Crystal record: Mo3VTe8 (Imm2)

The starting structure is that of MoTe2 (P6_3/mmc), with 1/4 of the Mo replaced by V in one ordered arrangement.

How was it computed?
We optimised the atoms and lattice with plane-wave r2SCAN+rVV10 in VASP, keeping the symmetry. For comparison we relaxed it with rev-vdW-DF2 (VASP).

Computing times, on virtual CPUs of a shared Intel Xeon server
Method | k-points | One run
r2SCAN+rVV10 (VASP) | 9×9×9 | 6.4 min on 16 CPUs
rev-vdW-DF2 (VASP) | 9×9×9 | 3.1 min on 16 CPUs
MS0 (VASP) | 9×9×9 | 7 min on 12 CPUs
One run is the wall time to compute the 12-atom cell from scratch, at fixed geometry with those k-points, plus any analysis of its bands, orbitals and charges, which differs between methods.

The density of states is a broadened average over interpolated bands, and can be 20% or more from the value at the Fermi level itself.

Where are the atoms?
The crystal is orthorhombic (Imm2). Its primitive cell in POSCAR format:
Mo3VTe8
1.0
-3.5564 0 0
0 0 -6.1666
1.7782 -14.0275 -3.0833
V Mo Te
1 3 8
Direct
0 0.656 0
0.7501 0.5838 0.5002
0.5 0.1759 0
0.2499 0.084 0.4998
0.9358 0.4011 0.8716
0.1862 0.4816 0.3723
0.3139 0.3528 0.6278
0.0642 0.2727 0.1284
0.4389 0.8899 0.8778
0.6861 0.9805 0.3722
0.8138 0.8539 0.6277
0.5611 0.7677 0.1222

What does the calculation predict?
Property | Method and value
Formation energy (eV/atom) | r2SCAN+rVV10 gives −0.304, rev-vdW-DF2 gives −0.256
Volume per atom (Å³) | r2SCAN+rVV10 gives 25.64, rev-vdW-DF2 gives 25.03
Density of states within 0.4 eV of E_F (states/eV per atom) | r2SCAN+rVV10 gives 0.36, rev-vdW-DF2 gives 0.39

It has no band gap in r2SCAN+rVV10, and the states at the Fermi level are mainly V d, Mo d and Te p.